Relaxed structures: AlSb

Biaxial strain was applied to AlSb in the (001) plane. Positive strain is tensile. The atoms and the rest of the lattice relaxed, so that the only stress is the imposed one.

AlSb (F-43m), relaxed in rSCAN (VASP):
{"group": "F-43m", "cell": {"a": 6.182}, "sites": [["Al", "4a", 0, 0, 0], ["Sb", "4c", 0.25, 0.25, 0.25]]}

AlSb (F-43m), -1.2% biaxial strain in the (001) plane, relaxed in r2SCAN (VASP):
{"group": "I-4m2", "cell": {"a": 4.32, "c": 6.253}, "sites": [["Al", "2a", 0, 0, 0], ["Sb", "2d", 0, 0.5, 0.75]]}

AlSb (F-43m), -1.2% biaxial strain in the (001) plane, relaxed in PBEsol (VASP):
{"group": "I-4m2", "cell": {"a": 4.309, "c": 6.242}, "sites": [["Al", "2a", 0, 0, 0], ["Sb", "2d", 0, 0.5, 0.75]]}

AlSb (F-43m), -1.2% biaxial strain in the (001) plane, relaxed in rSCAN (VASP):
{"group": "I-4m2", "cell": {"a": 4.319, "c": 6.251}, "sites": [["Al", "2a", 0, 0, 0], ["Sb", "2d", 0, 0.5, 0.75]]}

AlSb (F-43m), -1.2% biaxial strain in the (001) plane, relaxed in HSE06 (VASP):
{"group": "I-4m2", "cell": {"a": 4.311, "c": 6.239}, "sites": [["Al", "2a", 0, 0, 0], ["Sb", "2d", 0, 0.5, 0.75]]}

AlSb (F-43m), -2.4% biaxial strain in the (001) plane, relaxed in r2SCAN (VASP):
{"group": "I-4m2", "cell": {"a": 4.268, "c": 6.322}, "sites": [["Al", "2a", 0, 0, 0], ["Sb", "2d", 0, 0.5, 0.75]]}

AlSb (F-43m), -2.4% biaxial strain in the (001) plane, relaxed in PBEsol (VASP):
{"group": "I-4m2", "cell": {"a": 4.257, "c": 6.314}, "sites": [["Al", "2a", 0, 0, 0], ["Sb", "2d", 0, 0.5, 0.75]]}

AlSb (F-43m), -2.4% biaxial strain in the (001) plane, relaxed in rSCAN (VASP):
{"group": "I-4m2", "cell": {"a": 4.267, "c": 6.319}, "sites": [["Al", "2a", 0, 0, 0], ["Sb", "2d", 0, 0.5, 0.75]]}

AlSb (F-43m), -2.4% biaxial strain in the (001) plane, relaxed in HSE06 (VASP):
{"group": "I-4m2", "cell": {"a": 4.259, "c": 6.307}, "sites": [["Al", "2a", 0, 0, 0], ["Sb", "2d", 0, 0.5, 0.75]]}

AlSb (F-43m), -3.6% biaxial strain in the (001) plane, relaxed in r2SCAN (VASP):
{"group": "I-4m2", "cell": {"a": 4.215, "c": 6.389}, "sites": [["Al", "2a", 0, 0, 0], ["Sb", "2d", 0, 0.5, 0.75]]}

AlSb (F-43m), -3.6% biaxial strain in the (001) plane, relaxed in PBEsol (VASP):
{"group": "I-4m2", "cell": {"a": 4.205, "c": 6.386}, "sites": [["Al", "2a", 0, 0, 0], ["Sb", "2d", 0, 0.5, 0.75]]}

AlSb (F-43m), -3.6% biaxial strain in the (001) plane, relaxed in rSCAN (VASP):
{"group": "I-4m2", "cell": {"a": 4.214, "c": 6.386}, "sites": [["Al", "2a", 0, 0, 0], ["Sb", "2d", 0, 0.5, 0.75]]}

AlSb (F-43m), -3.6% biaxial strain in the (001) plane, relaxed in HSE06 (VASP):
{"group": "I-4m2", "cell": {"a": 4.206, "c": 6.374}, "sites": [["Al", "2a", 0, 0, 0], ["Sb", "2d", 0, 0.5, 0.75]]}

AlSb (F-43m), -3.6% biaxial strain in the (001) plane, other dimensions held, relaxed in r2SCAN (VASP):
{"group": "I-4m2", "cell": {"a": 4.215, "c": 6.184}, "sites": [["Al", "2a", 0, 0, 0], ["Sb", "2d", 0, 0.5, 0.75]]}

AlSb (F-43m), -3.6% biaxial strain in the (001) plane, other dimensions held, relaxed in PBEsol (VASP):
{"group": "I-4m2", "cell": {"a": 4.205, "c": 6.168}, "sites": [["Al", "2a", 0, 0, 0], ["Sb", "2d", 0, 0.5, 0.75]]}

AlSb (F-43m), -3.6% biaxial strain in the (001) plane, other dimensions held, relaxed in rSCAN (VASP):
{"group": "I-4m2", "cell": {"a": 4.214, "c": 6.182}, "sites": [["Al", "2a", 0, 0, 0], ["Sb", "2d", 0, 0.5, 0.75]]}

AlSb (F-43m), -3.6% biaxial strain in the (001) plane, other dimensions held, relaxed in HSE06 (VASP):
{"group": "I-4m2", "cell": {"a": 4.206, "c": 6.171}, "sites": [["Al", "2a", 0, 0, 0], ["Sb", "2d", 0, 0.5, 0.75]]}
